Relaxed structures: CdHg3S4

In CdHg3S4, every Hg atom was replaced by Mg or Zn. Each began in the structure of CdHg3S4, and the atoms and the lattice relaxed within its symmetry.

CdHg3S4 (I-42m), relaxed in HSE06 (VASP):
{"group": "I-42m", "cell": {"a": 5.921, "c": 11.852}, "sites": [["Cd", "2b", 0, 0, 0.5], ["Hg", "2a", 0, 0, 0], ["Hg", "4d", 0, 0.5, 0.25], ["S", "8i", 0.249, 0.249, 0.3755]]}

CdHg3S4 (I-42m), relaxed in PBEsol (Quantum ESPRESSO):
{"group": "I-42m", "cell": {"a": 5.87, "c": 11.746}, "sites": [["Cd", "2b", 0, 0, 0.5], ["Hg", "2a", 0, 0, 0], ["Hg", "4d", 0, 0.5, 0.25], ["S", "8i", 0.2486, 0.2486, 0.3757]]}

CdHg3S4 (I-42m), relaxed in SOGGA (VASP):
{"group": "I-42m", "cell": {"a": 5.848, "c": 11.702}, "sites": [["Cd", "2b", 0, 0, 0.5], ["Hg", "2a", 0, 0, 0], ["Hg", "4d", 0, 0.5, 0.25], ["S", "8i", 0.2487, 0.2487, 0.3756]]}

CdMg3S4 (I-42m), relaxed in HSE06 (VASP):
{"group": "I-42m", "cell": {"a": 5.714, "c": 11.422}, "sites": [["Cd", "2b", 0, 0, 0.5], ["Mg", "2a", 0, 0, 0], ["Mg", "4d", 0, 0.5, 0.25], ["S", "8i", 0.2421, 0.2421, 0.8715]]}

CdMg3S4 (I-42m), relaxed in PBEsol (Quantum ESPRESSO):
{"group": "I-42m", "cell": {"a": 5.692, "c": 11.381}, "sites": [["Cd", "2b", 0, 0, 0.5], ["Mg", "2a", 0, 0, 0], ["Mg", "4d", 0, 0.5, 0.25], ["S", "8i", 0.2434, 0.2434, 0.872]]}

CdMg3S4 (I-42m), relaxed in r2SCAN (VASP):
{"group": "I-42m", "cell": {"a": 5.709, "c": 11.406}, "sites": [["Cd", "2b", 0, 0, 0.5], ["Mg", "2a", 0, 0, 0], ["Mg", "4d", 0, 0.5, 0.25], ["S", "8i", 0.2418, 0.2418, 0.8714]]}

CdMg3S4 (I-42m), relaxed in SOGGA (VASP):
{"group": "I-42m", "cell": {"a": 5.679, "c": 11.356}, "sites": [["Cd", "2b", 0, 0, 0.5], ["Mg", "2a", 0, 0, 0], ["Mg", "4d", 0, 0.5, 0.25], ["S", "8i", 0.2437, 0.2437, 0.8721]]}

CdZn3S4 (I-42m), relaxed in HSE06 (VASP):
{"group": "I-42m", "cell": {"a": 5.533, "c": 11.028}, "sites": [["Cd", "2b", 0, 0, 0.5], ["S", "8i", 0.2358, 0.2358, 0.8688], ["Zn", "2a", 0, 0, 0], ["Zn", "4d", 0, 0.5, 0.25]]}

CdZn3S4 (I-42m), relaxed in r2SCAN (VASP):
{"group": "I-42m", "cell": {"a": 5.518, "c": 10.976}, "sites": [["Cd", "2b", 0, 0, 0.5], ["S", "8i", 0.2347, 0.2347, 0.8684], ["Zn", "2a", 0, 0, 0], ["Zn", "4d", 0, 0.5, 0.25]]}

CdZn3S4 (I-42m), relaxed in SOGGA (VASP):
{"group": "I-42m", "cell": {"a": 5.461, "c": 10.881}, "sites": [["Cd", "2b", 0, 0, 0.5], ["S", "8i", 0.235, 0.235, 0.8685], ["Zn", "2a", 0, 0, 0], ["Zn", "4d", 0, 0.5, 0.25]]}
